Orthorhombic CsTlSnCl5Br from first principles

CsTlSnCl5Br was derived from Rb2GeCl5Br (I4mm) by replacing 50% of the Rb by Tl in an ordered pattern, then replacing Rb by Cs, then replacing Ge by Sn.

How was it computed?
Structure relaxed by HSE06 in our DFT code. Relaxed separately: r2SCAN (our DFT code) and r2SCAN+SOC (our DFT code).

Computing times, on virtual CPUs of a shared AMD EPYC server
Method | k-points | One run
HSE06 (our DFT code) | 5×5×5 | 93 s on 4 CPUs
r2SCAN (our DFT code) | 5×5×5 | 1.7 min on 1 CPU
mBEEF (VASP) | 5×5×5 | not given
r2SCAN+SOC (our DFT code) | 5×5×5 | 2.9 min on 2 CPUs
r2SCANh (VASP) | 2×2×2 | not given
One run is the wall time to compute the 9-atom cell from scratch, at fixed geometry with those k-points, plus any analysis of its bands, orbitals and charges, which differs between methods. Semilocal runs correct the energies, forces and stresses of r2SCANh (VASP) for a coarse k-mesh, and a single run's time leaves them out.

The formation energy's elemental references include the Br2 molecule.

Where are the atoms?
The crystal is orthorhombic (Imm2). Its primitive cell in fractional coordinates:
a, b, c = 7.521, 7.521, 7.521 Å; α, β, γ = 121.81°, 118.9°, 89.41°
Cl 0.9727 0.9727 0
Cl 0.9687 0.5052 0.9869
Cl 0.9687 0.9818 0.4635
Cl 0.5183 0.9818 0.0131
Cl 0.5183 0.5052 0.5365
Sn 0.7448 0.7448 0
Br 0.5011 0.5011 0
Tl 0.5409 0.0409 0.5
Cs 0.0049 0.5049 0.5

What does the calculation predict?
Property | Method and value
Band gap (eV) | HSE06 gives 3.63, r2SCAN gives 2.65, r2SCAN+SOC gives 2.58
Formation energy (eV/atom) | HSE06 gives −1.340, r2SCAN gives −1.481, r2SCAN+SOC gives −1.456
Volume per atom (Å³) | HSE06 gives 33.21, r2SCAN gives 31.01, r2SCAN+SOC gives 31.06
Harmonic-mean electron mass (m_e) | r2SCAN gives 0.517, r2SCAN+SOC gives 0.520
Harmonic-mean hole mass (m_e) | r2SCAN+SOC gives 1.50

LDA in the program GPAW disagrees on the volume per atom, giving 26.90 Å³. Local-orbital LDA in the program CP2K disagrees on the volume per atom, giving 27.19 Å³.

What is known of its stability?
At 0 K, HSE06 finds a vibration that is very soft or unstable.